Magnetic moments of KBa2Co3O6 (Fmm2)

The starting structure is that of NaBa2Cu3O6 (Fmmm), with Cu replaced by Co, and Na replaced by K.

Method
VASP relaxed the atoms and the lattice in PBE+U, with PBE PAW potentials (O, K_sv, Co, Ba_sv_GW), a 520 eV cutoff, Gaussian smearing of 0.05 eV, U = 3.32 eV on Co d and 4×4×4 k-points along the computed cell's own vectors. r2SCAN was run once at that geometry, with no U, from the same starting spins. The spins are collinear and spin–orbit coupling is left out, so no moment has an orbital part. An atom's moment is the part within a sphere round it, so the atoms' moments needn't add up to the cell's. In a test, such moments on V to Ni lay typically 0.2 to 0.4 μB from measured ordered moments. In a test, a search of spin orders like the one below ended with antiparallel spins for three in four known antiferromagnets, and with parallel ones for seven in eight ferromagnets.

Computing times, on virtual CPUs of a shared Intel Xeon server
Method | k-points | Work | Runs | Total CPU time
PBE+U (VASP) | 4×4×4 | 1 cell of 24 atoms, relaxed | 28 | 39 h
r2SCAN (VASP) | 4×4×4 | 1 cell of 24 atoms, fixed geometry | 1 | 3.5 h
A total includes any relaxation, mostly from another method's geometry, and further runs for band edges, spin states, other properties or references, whose cells and meshes can differ.

The PBE+U formation energy is against the pure elements, each relaxed by the same method but with no U on Co. It includes the fitted corrections of Wang et al. (2021) that the Materials Project uses: −0.687 eV for each O and −1.638 eV for each Co. In a test on known compounds, such values lay typically 0.05 eV per atom from measured enthalpies, and over 0.18 in one case of ten. It doesn't show whether the crystal is stable against other compounds.

Structure
The crystal is orthorhombic (Fmm2). Its 24-atom cell in POSCAR format:
KBa2Co3O6
1.0
0 5.6397 7.5277
4.4586 0 7.5277
4.4586 5.6397 0
O K Co Ba
12 2 6 4
Direct
0.721 0.4655 0.0556
0.7579 0.0556 0.4655
0.0672 0.7474 0.7116
0.4737 0.7116 0.7474
0.2884 0.5263 0.9328
0.2526 0.9328 0.5263
0.3073 0.0635 0.9243
0.5345 0.279 0.2421
0.0757 0.295 0.6927
0.9365 0.6927 0.295
0.705 0.9243 0.0635
0.9444 0.2421 0.279
0.3472 0.3338 0.6528
0.6662 0.6528 0.3338
0.2808 0.0019 0.7192
0.9981 0.7192 0.0019
0.013 0.2769 0.987
0.7231 0.987 0.2769
0.7256 0.2744 0.2744
0.2805 0.7195 0.7195
0.246 0.254 0.254
0.746 0.754 0.754
0.7276 0.2724 0.8185
0.1815 0.8185 0.2724

Spin moments in μB, in the same order of atoms:
PBE+U: 0.00 0.00 0.00 0.00 0.00 0.00 0.01 0.00 0.01 0.01 0.01 0.00 0.00 0.00 1.73 1.73 1.19 1.19 1.04 −0.98 0.00 0.00 0.00 0.00
r2SCAN: 0.02 0.02 −0.02 −0.02 −0.02 −0.02 0.03 0.02 0.03 0.03 0.03 0.02 0.00 0.00 1.14 1.14 1.21 1.21 1.18 −1.64 0.00 0.00 0.00 0.00

Results
Property | Method and value
Net spin moment of the 24-atom cell | PBE+U gives 6.00 μB, r2SCAN gives 4.32 μB
Formation energy | PBE+U gives −1.868 eV/atom
Volume | PBE+U gives 15.77 Å³ per atom

In PBE+U the state given has antiparallel spins that don't cancel, and a gap at the computed k-points. Its spins started with sizes of 0.6 μB on Co. The crystal was first relaxed from a start with parallel spins, and two other patterns of signs were then tried at that geometry. The lower lay 8 meV per atom of Co below the first state, so it was relaxed in its turn and is the one given. The first had parallel spins, with a net moment of 8.00 μB for this cell. So small a difference leaves the true order open. The same was done from high starting moments on Co, which ended 14 meV per atom higher, with up to 2.6 μB on Co. The relaxation kept the symmetry of the atoms and their starting spins. Any distortions of under 0.02 Å were then averaged out. The crystal started in the space group Fmmm and ended in Fmm2. That change may belong to this one state at 0 K, and need not be seen in a sample. r2SCAN reached another spin state than PBE+U did.